Relaxed structures: FeCo3Pt

Films of FeCo3Pt with (010) faces were cut to different thicknesses. Each has the bulk's composition, and bare surfaces. Indices refer to the conventional cell of the ordered crystal (P21/m). The in-plane lattice was held at the bulk's, and all atoms relaxed.

The (010) surface of FeCo3Pt (P21/m), 3.6 Å film, spin-polarized, relaxed in r2SCAN (VASP):
10
Lattice="5.7861 -0.0234 0 -0.0897 5.7543 0 0 0 14.7964" pbc="T T F"
Fe 5.482 4.618 6.435
Co 4.343 1.558 6.543
Pt 1.89 0.258 6.574
Co 0.841 2.527 6.601
Co 3.072 3.695 6.569
Co 2.625 2.036 8.227
Co 4.856 3.204 8.195
Pt 3.807 5.473 8.223
Co 1.354 4.173 8.253
Fe 0.215 1.113 8.361

The (010) surface of FeCo3Pt (P21/m), 3.6 Å film, spin-polarized, relaxed in PBEsol (VASP):
10
Lattice="5.7095 -0.0024 0 -0.068 5.6694 0 0 0 14.7964" pbc="T T F"
Pt 1.961 0.307 6.471
Fe 5.365 4.723 6.512
Co 0.778 2.523 6.609
Co 3.072 3.622 6.618
Co 4.315 1.502 6.675
Co 1.327 4.165 8.122
Co 2.569 2.045 8.178
Co 4.863 3.144 8.187
Fe 0.276 0.944 8.285
Pt 3.681 5.36 8.325

The (010) surface of FeCo3Pt (P21/m), 5.4 Å film, spin-polarized, relaxed in r2SCAN (VASP):
15
Lattice="5.7861 -0.0234 0 -0.0897 5.7543 0 0 0 16.5927" pbc="T T F"
Pt 1.917 0.298 6.423
Co 4.348 1.556 6.531
Fe 5.45 4.65 6.536
Co 0.868 2.576 6.615
Co 3.071 3.688 6.591
Fe 0.281 0.98 8.296
Co 2.593 2.046 8.296
Co 4.848 3.146 8.296
Co 1.353 4.274 8.296
Pt 3.728 5.497 8.296
Co 0.868 2.576 9.978
Co 3.071 3.688 10.002
Co 4.348 1.556 10.061
Fe 5.45 4.65 10.056
Pt 1.917 0.298 10.17

The (010) surface of FeCo3Pt (P21/m), 5.4 Å film, spin-polarized, relaxed in PBEsol (VASP):
15
Lattice="5.7095 -0.0024 0 -0.068 5.6694 0 0 0 16.5927" pbc="T T F"
Pt 1.936 0.31 6.441
Fe 5.401 4.666 6.517
Co 4.317 1.576 6.572
Co 0.8 2.569 6.633
Co 3.015 3.572 6.591
Fe 0.294 0.941 8.296
Co 2.605 2.033 8.296
Co 4.801 3.086 8.296
Co 1.327 4.213 8.296
Pt 3.712 5.37 8.296
Co 4.317 1.576 10.021
Co 0.8 2.569 9.96
Co 3.015 3.572 10.002
Fe 5.401 4.666 10.075
Pt 1.936 0.31 10.152

The (010) surface of FeCo3Pt (P21/m), 7.2 Å film, spin-polarized, relaxed in r2SCAN (VASP):
20
Lattice="5.7861 -0.0234 0 -0.0897 5.7543 0 0 0 18.3891" pbc="T T F"
Pt 1.877 0.293 6.423
Co 4.331 1.585 6.524
Fe 5.471 4.602 6.507
Co 0.831 2.544 6.623
Co 3.029 3.649 6.572
Pt 3.717 5.462 8.185
Fe 0.279 0.957 8.326
Co 2.594 2.046 8.301
Co 4.841 3.109 8.313
Co 1.341 4.247 8.272
Co 4.355 1.484 10.117
Co 0.855 2.622 10.076
Co 3.102 3.684 10.088
Fe 5.418 4.774 10.063
Pt 1.979 0.269 10.204
Co 2.667 2.082 11.817
Co 4.866 3.187 11.766
Fe 0.225 1.129 11.882
Co 1.365 4.146 11.865
Pt 3.82 5.437 11.966

The (010) surface of FeCo3Pt (P21/m), 7.2 Å film, spin-polarized, relaxed in PBEsol (VASP):
20
Lattice="5.7095 -0.0024 0 -0.068 5.6694 0 0 0 18.3891" pbc="T T F"
Pt 1.898 0.327 6.428
Fe 5.417 4.608 6.529
Co 4.328 1.605 6.606
Co 2.998 3.546 6.599
Co 0.799 2.554 6.668
Pt 3.687 5.368 8.195
Fe 0.297 0.906 8.312
Co 2.582 2.036 8.312
Co 1.334 4.215 8.29
Co 4.811 3.073 8.353
Co 0.831 2.594 10.036
Co 4.307 1.452 10.099
Co 3.06 3.631 10.077
Fe 5.344 4.761 10.077
Pt 1.954 0.299 10.194
Co 4.842 3.113 11.721
Co 2.644 2.121 11.79
Co 1.313 4.062 11.783
Fe 0.224 1.059 11.86
Pt 3.743 5.341 11.961
